Relaxed structures: TaNb4V2N7

The amount of C in TaNb4V2N7 was varied, by putting it in place of one N atom (site 2 of 4) in cells of 56 and 14 atoms. In each cell the atoms and the lattice relaxed.

TaNb4V2N7 (P-6m2), relaxed in PBEsol (our DFT code):
{"group": "P-6m2", "cell": {"a": 2.883, "c": 19.546}, "sites": [["N", "1c", "1/3", "2/3", 0], ["N", "2h", "1/3", "2/3", 0.1473], ["N", "2h", "1/3", "2/3", 0.2787], ["N", "2h", "1/3", "2/3", 0.4268], ["Nb", "2i", "2/3", "1/3", 0.0737], ["Nb", "2i", "2/3", "1/3", 0.3524], ["Ta", "1f", "2/3", "1/3", 0.5], ["V", "2i", "2/3", "1/3", 0.213]]}

TaNb4V2N7 (P-6m2), relaxed in vdW-DF3-opt1 (Quantum ESPRESSO):
{"group": "P-6m2", "cell": {"a": 2.891, "c": 19.623}, "sites": [["N", "1c", "1/3", "2/3", 0], ["N", "2h", "1/3", "2/3", 0.1475], ["N", "2h", "1/3", "2/3", 0.2787], ["N", "2h", "1/3", "2/3", 0.4268], ["Nb", "2i", "2/3", "1/3", 0.0737], ["Nb", "2i", "2/3", "1/3", 0.3525], ["Ta", "1f", "2/3", "1/3", 0.5], ["V", "2i", "2/3", "1/3", 0.213]]}

TaNb4V2N7 (P-6m2), relaxed in AM05 (Quantum ESPRESSO):
{"group": "P-6m2", "cell": {"a": 2.88, "c": 19.537}, "sites": [["N", "1c", "1/3", "2/3", 0], ["N", "2h", "1/3", "2/3", 0.1474], ["N", "2h", "1/3", "2/3", 0.2787], ["N", "2h", "1/3", "2/3", 0.4267], ["Nb", "2i", "2/3", "1/3", 0.0736], ["Nb", "2i", "2/3", "1/3", 0.3524], ["Ta", "1f", "2/3", "1/3", 0.5], ["V", "2i", "2/3", "1/3", 0.213]]}

TaNb4V2N7 (P-6m2), relaxed in r2SCAN+rVV10 (our DFT code):
{"group": "P-6m2", "cell": {"a": 2.893, "c": 19.642}, "sites": [["N", "1c", "1/3", "2/3", 0], ["N", "2h", "1/3", "2/3", 0.1475], ["N", "2h", "1/3", "2/3", 0.2789], ["N", "2h", "1/3", "2/3", 0.427], ["Nb", "2i", "2/3", "1/3", 0.0737], ["Nb", "2i", "2/3", "1/3", 0.3526], ["Ta", "1f", "2/3", "1/3", 0.5], ["V", "2i", "2/3", "1/3", 0.2132]]}

TaNb4V2N7 (P-6m2), relaxed in HSE06 (our DFT code):
{"group": "P-6m2", "cell": {"a": 2.882, "c": 19.529}, "sites": [["N", "1c", "1/3", "2/3", 0], ["N", "2h", "1/3", "2/3", 0.1474], ["N", "2h", "1/3", "2/3", 0.2787], ["N", "2h", "1/3", "2/3", 0.4266], ["Nb", "2i", "2/3", "1/3", 0.0737], ["Nb", "2i", "2/3", "1/3", 0.3523], ["Ta", "1f", "2/3", "1/3", 0.5], ["V", "2i", "2/3", "1/3", 0.213]]}

TaNb4V2N7 (P-6m2), relaxed in r2SCANh (our DFT code):
{"group": "P-6m2", "cell": {"a": 2.891, "c": 19.602}, "sites": [["N", "1c", "1/3", "2/3", 0], ["N", "2h", "1/3", "2/3", 0.1475], ["N", "2h", "1/3", "2/3", 0.2788], ["N", "2h", "1/3", "2/3", 0.4269], ["Nb", "2i", "2/3", "1/3", 0.0737], ["Nb", "2i", "2/3", "1/3", 0.3525], ["Ta", "1f", "2/3", "1/3", 0.5], ["V", "2i", "2/3", "1/3", 0.2131]]}

C substituting for N (site 2 of 4) in TaNb4V2N7 (P-6m2), 3.57% C, spin-polarized, relaxed in r2SCAN (our DFT code):
{"group": "P-6m2", "cell": {"a": 5.806, "c": 19.65}, "sites": [["C", "1a", 0, 0, 0], ["N", "2g", 0, 0, 0.1478], ["N", "2g", 0, 0, 0.2792], ["N", "2g", 0, 0, 0.4271], ["N", "3j", 0.5001, 0.0002, 0], ["N", "6n", 0.0001, 0.5, 0.2792], ["N", "6n", 0.5, 0.0001, 0.4271], ["N", "6n", 0.501, 0.002, 0.148], ["Nb", "2i", "2/3", "1/3", 0.0736], ["Nb", "2i", "2/3", "1/3", 0.3526], ["Nb", "6n", 0.1665, 0.3331, 0.0734], ["Nb", "6n", 0.1667, 0.3334, 0.3526], ["Ta", "1f", "2/3", "1/3", 0.5], ["Ta", "3k", "1/6", 0.3333, 0.5], ["V", "2i", "2/3", "1/3", 0.213], ["V", "6n", 0.1665, 0.3331, 0.2131]]}

C substituting for N (site 2 of 4) in TaNb4V2N7 (P-6m2), 3.57% C, spin-polarized, relaxed in PBEsol (our DFT code):
{"group": "P-6m2", "cell": {"a": 5.772, "c": 19.534}, "sites": [["C", "1a", 0, 0, 0], ["N", "2g", 0, 0, 0.1477], ["N", "2g", 0, 0, 0.2791], ["N", "2g", 0, 0, 0.4269], ["N", "3j", 0.5001, 0.0003, 0], ["N", "6n", 0.0002, 0.5001, 0.2792], ["N", "6n", 0.5, 0, 0.4269], ["N", "6n", 0.501, 0.0019, 0.148], ["Nb", "2i", "2/3", "1/3", 0.0736], ["Nb", "2i", "2/3", "1/3", 0.3525], ["Nb", "6n", 0.1667, 0.3333, 0.0735], ["Nb", "6n", 0.1667, 0.3333, 0.3525], ["Ta", "1f", "2/3", "1/3", 0.5], ["Ta", "3k", 0.1667, 0.3333, 0.5], ["V", "2i", "2/3", "1/3", 0.2131], ["V", "6n", 0.1666, 0.3331, 0.2131]]}

C substituting for N (site 2 of 4) in TaNb4V2N7 (P-6m2), 3.57% C, spin-polarized, relaxed in r2SCAN+rVV10 (our DFT code):
{"group": "P-6m2", "cell": {"a": 5.794, "c": 19.625}, "sites": [["C", "1a", 0, 0, 0], ["N", "2g", 0, 0, 0.1479], ["N", "2g", 0, 0, 0.2792], ["N", "2g", 0, 0, 0.4271], ["N", "3j", 0.5, 0, 0], ["N", "6n", 0.0001, 0.5001, 0.2792], ["N", "6n", 0.5, 0, 0.4271], ["N", "6n", 0.5009, 0.0018, 0.1481], ["Nb", "2i", "2/3", "1/3", 0.0736], ["Nb", "2i", "2/3", "1/3", 0.3526], ["Nb", "6n", 0.1666, 0.3332, 0.0735], ["Nb", "6n", 0.1667, 0.3333, 0.3526], ["Ta", "1f", "2/3", "1/3", 0.5], ["Ta", "3k", 0.1667, 0.3333, 0.5], ["V", "2i", "2/3", "1/3", 0.213], ["V", "6n", 0.1666, 0.3331, 0.2132]]}

C substituting for N (site 2 of 4) in TaNb4V2N7 (P-6m2), 3.57% C, spin-polarized, relaxed in r2SCANh (our DFT code):
{"group": "P-6m2", "cell": {"a": 5.787, "c": 19.614}, "sites": [["C", "1a", 0, 0, 0], ["N", "2g", 0, 0, 0.1481], ["N", "2g", 0, 0, 0.2794], ["N", "2g", 0, 0, 0.427], ["N", "3j", 0.5007, 0.0014, 0], ["N", "6n", 0.5, 0, 0.427], ["N", "6n", 0.5, 0.0001, 0.2795], ["N", "6n", 0.5013, 0.0027, 0.1486], ["Nb", "2i", "2/3", "1/3", 0.0738], ["Nb", "2i", "2/3", "1/3", 0.3526], ["Nb", "6n", 0.1666, 0.3331, 0.0735], ["Nb", "6n", 0.1667, 0.3334, 0.3526], ["Ta", "1f", "2/3", "1/3", 0.5], ["Ta", "3k", 0.1667, 0.3333, 0.5], ["V", "2i", "2/3", "1/3", 0.2132], ["V", "6n", 0.1664, 0.3329, 0.2133]]}

C substituting for N (site 2 of 4) in TaNb4V2N7 (P-6m2), 14.3% C, relaxed in r2SCAN (our DFT code):
14
Lattice="2.9119 0 0 -1.4559 2.5217 0 0 0 19.6552" pbc="T T T"
C 0 1.681 0
Nb 1.456 0.841 1.434
N 0 1.681 2.934
V 1.456 0.841 4.19
N 0 1.681 5.499
Nb 1.456 0.841 6.933
N 0 1.681 8.398
Ta 1.456 0.841 9.828
N 0 1.681 11.257
Nb 1.456 0.841 12.723
N 0 1.681 14.156
V 1.456 0.841 15.465
N 0 1.681 16.721
Nb 1.456 0.841 18.221

C substituting for N (site 2 of 4) in TaNb4V2N7 (P-6m2), 14.3% C, relaxed in PBEsol (our DFT code):
14
Lattice="2.8933 0 0 -1.4466 2.5056 0 0 0 19.5503" pbc="T T T"
C 0 1.67 0
Nb 1.447 0.835 1.431
N 0 1.67 2.917
V 1.447 0.835 4.169
N 0 1.67 5.467
Nb 1.447 0.835 6.895
N 0 1.67 8.349
Ta 1.447 0.835 9.775
N 0 1.67 11.201
Nb 1.447 0.835 12.656
N 0 1.67 14.083
V 1.447 0.835 15.381
N 0 1.67 16.634
Nb 1.447 0.835 18.119

C substituting for N (site 2 of 4) in TaNb4V2N7 (P-6m2), 14.3% C, relaxed in vdW-DF3-opt1 (Quantum ESPRESSO):
14
Lattice="2.9021 0 0 -1.451 2.5133 0 0 0 19.6249" pbc="T T T"
C 0 1.676 0
Nb 1.451 0.838 1.436
N 0 1.676 2.93
V 1.451 0.838 4.185
N 0 1.676 5.487
Nb 1.451 0.838 6.921
N 0 1.676 8.382
Ta 1.451 0.838 9.812
N 0 1.676 11.243
Nb 1.451 0.838 12.704
N 0 1.676 14.138
V 1.451 0.838 15.44
N 0 1.676 16.695
Nb 1.451 0.838 18.189

C substituting for N (site 2 of 4) in TaNb4V2N7 (P-6m2), 14.3% C, relaxed in AM05 (Quantum ESPRESSO):
14
Lattice="2.8903 0 0 -1.4452 2.5031 0 0 0 19.5413" pbc="T T T"
C 0 1.669 0
Nb 1.445 0.834 1.43
N 0 1.669 2.916
V 1.445 0.834 4.167
N 0 1.669 5.463
Nb 1.445 0.834 6.891
N 0 1.669 8.343
Ta 1.445 0.834 9.771
N 0 1.669 11.198
Nb 1.445 0.834 12.65
N 0 1.669 14.078
V 1.445 0.834 15.375
N 0 1.669 16.625
Nb 1.445 0.834 18.111

C substituting for N (site 2 of 4) in TaNb4V2N7 (P-6m2), 14.3% C, relaxed in r2SCAN+rVV10 (our DFT code):
14
Lattice="2.9057 0 0 -1.4528 2.5164 0 0 0 19.6301" pbc="T T T"
C 0 1.678 0
Nb 1.453 0.839 1.433
N 0 1.678 2.93
V 1.453 0.839 4.186
N 0 1.678 5.492
Nb 1.453 0.839 6.924
N 0 1.678 8.387
Ta 1.453 0.839 9.815
N 0 1.678 11.243
Nb 1.453 0.839 12.706
N 0 1.678 14.139
V 1.453 0.839 15.444
N 0 1.678 16.7
Nb 1.453 0.839 18.197
